Sc2Pd2HgAu (Amm2)

Sc2Pd2HgAu was modelled from ScPdAg (I4mm) by replacing 50% of the Ag by Au in an ordered pattern, then replacing Ag by Hg.

How was it computed?
We optimised the atoms and lattice with plane-wave r2SCAN in our DFT code, keeping the symmetry. We then ran RPA@r2SCAN (VASP) on the result. For comparison we relaxed it with the hybrid HSE06 (our DFT code) and PBEsol (our DFT code).

Computing times, on virtual CPUs of a shared AMD EPYC server
Method | k-points | One run
r2SCAN (our DFT code) | 8×9×9 | 2.4 min on 1 CPU
r2SCAN (VASP) | 8×9×9 | not given
PBEsol (our DFT code) | 8×9×9 | 99 s on 1 CPU
MS-PBEl (VASP) | 8×9×9 | not given
r2SCAN+SOC (our DFT code) | 8×9×9 | 2.9 min on 2 CPUs
HSE06 (our DFT code) | 7×7×7 | 85 s on 6 CPUs
HSE12s (our DFT code) | 7×7×7 | 2 min on 6 CPUs
RPA@r2SCAN (VASP) | n/a | not given
One run is the wall time to compute the 6-atom cell from scratch, at fixed geometry with those k-points, plus any analysis of its bands, orbitals and charges, which differs between methods. The RPA's time for a cell covers about twenty starts of its program, on the primitive cell and several k-meshes, which count as one run.

The RPA's numerical error is about 5 meV per atom in a crystal with a clear gap and 15 in one without, or at times three times that, so it doesn't resolve smaller differences. HSE06 tends to make a metal's bands too wide and its moments too large, so a GGA is often nearer to measurement. The density of states is a broadened average over interpolated bands, and can be 20% or more from the value at the Fermi level itself.

What does the calculation predict?
Formation energy (eV/atom): r2SCAN gives −0.827, HSE06 gives −0.913, PBEsol gives −0.812, RPA@r2SCAN gives −0.804
Volume per atom (Å³): r2SCAN gives 17.98, HSE06 gives 18.06, PBEsol gives 17.50
Bulk modulus (GPa): PBEsol gives 130
Density of states at E_F (states/eV per atom): r2SCAN gives 0.43, HSE06 gives 0.38, PBEsol gives 0.45
Shear modulus (GPa): PBEsol gives 47
Debye temperature from elasticity (K): PBEsol gives 265

It has no band gap in r2SCAN. It has none in HSE06 or HSE12s either.

What is known of its stability?
At 0 K, r2SCAN finds no imaginary vibration at the zone centre.

Where are the atoms?
The crystal is orthorhombic (Amm2). Its primitive cell in extended XYZ format, in Å:
6
Lattice="-3.4879 3.4879 0 1.7454 1.7454 -4.4291 -1.7454 -1.7454 -4.4291" pbc="T T T"
Sc 0 0 -0.024
Sc -1.744 1.744 -4.354
Pd 0 0 -5.791
Pd -1.744 1.744 -1.295
Hg -1.744 1.744 -7.252
Au 0 0 -2.939